Relaxed structures: TiMo3

In TiMo3, every Ti atom was replaced by Al, Zr or Ta. Each began in the structure of TiMo3, and the atoms and the lattice relaxed within its symmetry.

TiMo3 (Fm-3m), relaxed in LDA (Quantum ESPRESSO):
{"group": "Fm-3m", "cell": {"a": 6.197}, "sites": [["Mo", "4b", 0, 0, 0.5], ["Mo", "8c", 0.25, 0.25, 0.25], ["Ti", "4a", 0, 0, 0]]}

TiMo3 (Fm-3m), relaxed in vdW-DF3-opt2 (Quantum ESPRESSO):
{"group": "Fm-3m", "cell": {"a": 6.277}, "sites": [["Mo", "4b", 0, 0, 0.5], ["Mo", "8c", 0.25, 0.25, 0.25], ["Ti", "4a", 0, 0, 0]]}

TiMo3 (Fm-3m), relaxed in SCAN (VASP):
{"group": "Fm-3m", "cell": {"a": 6.276}, "sites": [["Mo", "4b", 0, 0, 0.5], ["Mo", "8c", 0.25, 0.25, 0.25], ["Ti", "4a", 0, 0, 0]]}

TiMo3 (Fm-3m), relaxed in HSE06 (VASP):
{"group": "Fm-3m", "cell": {"a": 6.263}, "sites": [["Mo", "4b", 0, 0, 0.5], ["Mo", "8c", 0.25, 0.25, 0.25], ["Ti", "4a", 0, 0, 0]]}

AlMo3 (Fm-3m), relaxed in r2SCAN (VASP):
{"group": "Fm-3m", "cell": {"a": 6.261}, "sites": [["Al", "4a", 0, 0, 0], ["Mo", "4b", 0, 0, 0.5], ["Mo", "8c", 0.25, 0.25, 0.25]]}

AlMo3 (Fm-3m), relaxed in LDA (Quantum ESPRESSO):
{"group": "Fm-3m", "cell": {"a": 6.177}, "sites": [["Al", "4a", 0, 0, 0], ["Mo", "4b", 0, 0, 0.5], ["Mo", "8c", 0.25, 0.25, 0.25]]}

AlMo3 (Fm-3m), relaxed in vdW-DF3-opt2 (Quantum ESPRESSO):
{"group": "Fm-3m", "cell": {"a": 6.257}, "sites": [["Al", "4a", 0, 0, 0], ["Mo", "4b", 0, 0, 0.5], ["Mo", "8c", 0.25, 0.25, 0.25]]}

AlMo3 (Fm-3m), relaxed in SCAN (VASP):
{"group": "Fm-3m", "cell": {"a": 6.247}, "sites": [["Al", "4a", 0, 0, 0], ["Mo", "4b", 0, 0, 0.5], ["Mo", "8c", 0.25, 0.25, 0.25]]}

AlMo3 (Fm-3m), relaxed in HSE06 (VASP):
{"group": "Fm-3m", "cell": {"a": 6.236}, "sites": [["Al", "4a", 0, 0, 0], ["Mo", "4b", 0, 0, 0.5], ["Mo", "8c", 0.25, 0.25, 0.25]]}

ZrMo3 (Fm-3m), relaxed in r2SCAN (VASP):
{"group": "Fm-3m", "cell": {"a": 6.458}, "sites": [["Mo", "4b", 0, 0, 0.5], ["Mo", "8c", 0.25, 0.25, 0.25], ["Zr", "4a", 0, 0, 0]]}

ZrMo3 (Fm-3m), relaxed in PBEsol (VASP):
{"group": "Fm-3m", "cell": {"a": 6.405}, "sites": [["Mo", "4b", 0, 0, 0.5], ["Mo", "8c", 0.25, 0.25, 0.25], ["Zr", "4a", 0, 0, 0]]}

ZrMo3 (Fm-3m), relaxed in SCAN (VASP):
{"group": "Fm-3m", "cell": {"a": 6.441}, "sites": [["Mo", "4b", 0, 0, 0.5], ["Mo", "8c", 0.25, 0.25, 0.25], ["Zr", "4a", 0, 0, 0]]}

TaMo3 (Fm-3m), relaxed in SCAN (VASP):
{"group": "Fm-3m", "cell": {"a": 6.341}, "sites": [["Mo", "4b", 0, 0, 0.5], ["Mo", "8c", 0.25, 0.25, 0.25], ["Ta", "4a", 0, 0, 0]]}

ZrMo3 (Fm-3m), held on the lattice of TiMo3, relaxed in r2SCAN (VASP):
{"group": "Fm-3m", "cell": {"a": 6.297}, "sites": [["Mo", "4b", 0, 0, 0.5], ["Mo", "8c", 0.25, 0.25, 0.25], ["Zr", "4a", 0, 0, 0]]}

ZrMo3 (Fm-3m), held on the lattice of TiMo3, relaxed in PBEsol (VASP):
{"group": "Fm-3m", "cell": {"a": 6.245}, "sites": [["Mo", "4b", 0, 0, 0.5], ["Mo", "8c", 0.25, 0.25, 0.25], ["Zr", "4a", 0, 0, 0]]}

ZrMo3 (Fm-3m), held on the lattice of TiMo3, relaxed in SCAN (VASP):
{"group": "Fm-3m", "cell": {"a": 6.276}, "sites": [["Mo", "4b", 0, 0, 0.5], ["Mo", "8c", 0.25, 0.25, 0.25], ["Zr", "4a", 0, 0, 0]]}
